Relaxed structures: Si3GeSn2

Films of Si3GeSn2 with (100) faces were cut to different thicknesses. Hydrogen caps every broken bond. Indices refer to the conventional cell of the ordered crystal (I-4m2). On the cubic axes of the simpler crystal in which Ge and Sn aren't told apart, (100) is of the type {110}. The in-plane lattice was held at the bulk's, and all atoms relaxed.

The (100) surface of Si3GeSn2 (I-4m2), 4.1 Å film, hydrogen-capped, relaxed in PBEsol (VASP):
24
Lattice="4.1344 0 0 0 17.532 0 0 0 17.8855" pbc="T T F"
H 2.067 10.657 6.386
H 2.067 4.867 6.581
H 0 14.007 6.61
H 0 8.237 6.734
H 0 2.22 6.802
H 2.067 16.657 6.763
Sn 2.067 11.634 7.808
Si 0 13.133 7.836
Ge 2.067 0.041 8.012
Si 0 1.329 8.017
Sn 2.067 5.882 7.977
Si 0 7.379 7.971
Ge 0 8.807 9.873
Si 2.067 10.095 9.869
Sn 0 14.648 9.909
Si 2.067 16.145 9.914
Si 2.067 4.367 10.05
Sn 0 2.868 10.078
H 0 7.891 11.122
H 2.067 10.986 11.083
H 2.067 17.003 11.152
H 2.067 5.241 11.276
H 0 13.633 11.304
H 0 1.891 11.499

The (100) surface of Si3GeSn2 (I-4m2), 6.2 Å film, hydrogen-capped, relaxed in PBEsol (VASP):
30
Lattice="4.1344 0 0 0 17.532 0 0 0 19.9541" pbc="T T F"
H 2.067 4.997 6.476
H 2.067 10.643 6.474
H 0 2.114 6.669
H 0 13.99 6.66
H 0 8.353 6.822
H 2.067 16.538 6.804
Si 0 1.284 7.927
Sn 2.067 5.931 7.928
Sn 2.067 11.632 7.891
Si 0 13.136 7.902
Si 0 7.432 8.015
Ge 2.067 17.527 7.999
Sn 0 2.851 9.977
Si 2.067 4.373 9.977
Ge 0 8.792 9.977
Si 2.067 10.114 9.977
Sn 0 14.662 9.977
Si 2.067 16.188 9.977
Si 0 7.432 11.939
Si 0 1.284 12.027
Sn 2.067 5.931 12.026
Ge 2.067 17.527 11.955
Sn 2.067 11.632 12.064
Si 0 13.136 12.053
H 0 8.353 13.132
H 2.067 16.538 13.151
H 0 2.114 13.285
H 0 13.99 13.294
H 2.067 4.997 13.478
H 2.067 10.643 13.48

The (100) surface of Si3GeSn2 (I-4m2), 8.3 Å film, hydrogen-capped, relaxed in PBEsol (VASP):
36
Lattice="4.1344 0 0 0 17.532 0 0 0 22.0228" pbc="T T F"
H 2.067 5.101 6.399
H 2.067 10.676 6.481
H 0 1.985 6.619
H 0 14.024 6.7
H 0 8.433 6.854
H 2.067 16.42 6.886
Si 0 1.207 7.91
Sn 2.067 5.985 7.882
Sn 2.067 11.65 7.908
Si 0 13.154 7.931
Si 0 7.481 8.024
Ge 2.067 17.457 8.041
Sn 0 2.849 9.902
Si 2.067 4.373 9.889
Ge 0 8.807 10.015
Si 2.067 10.133 9.999
Sn 0 14.644 10.037
Si 2.067 16.175 10.061
Ge 2.067 0.041 12.007
Si 0 1.367 12.024
Sn 2.067 5.878 11.985
Si 0 7.409 11.962
Sn 2.067 11.615 12.12
Si 0 13.139 12.134
Ge 0 8.691 13.982
Si 2.067 16.247 13.999
Sn 0 2.884 14.114
Si 2.067 4.388 14.092
Si 2.067 9.973 14.112
Sn 0 14.751 14.141
H 0 7.654 15.137
H 2.067 17.199 15.168
H 2.067 5.258 15.323
H 2.067 10.751 15.404
H 0 1.91 15.542
H 0 13.867 15.624
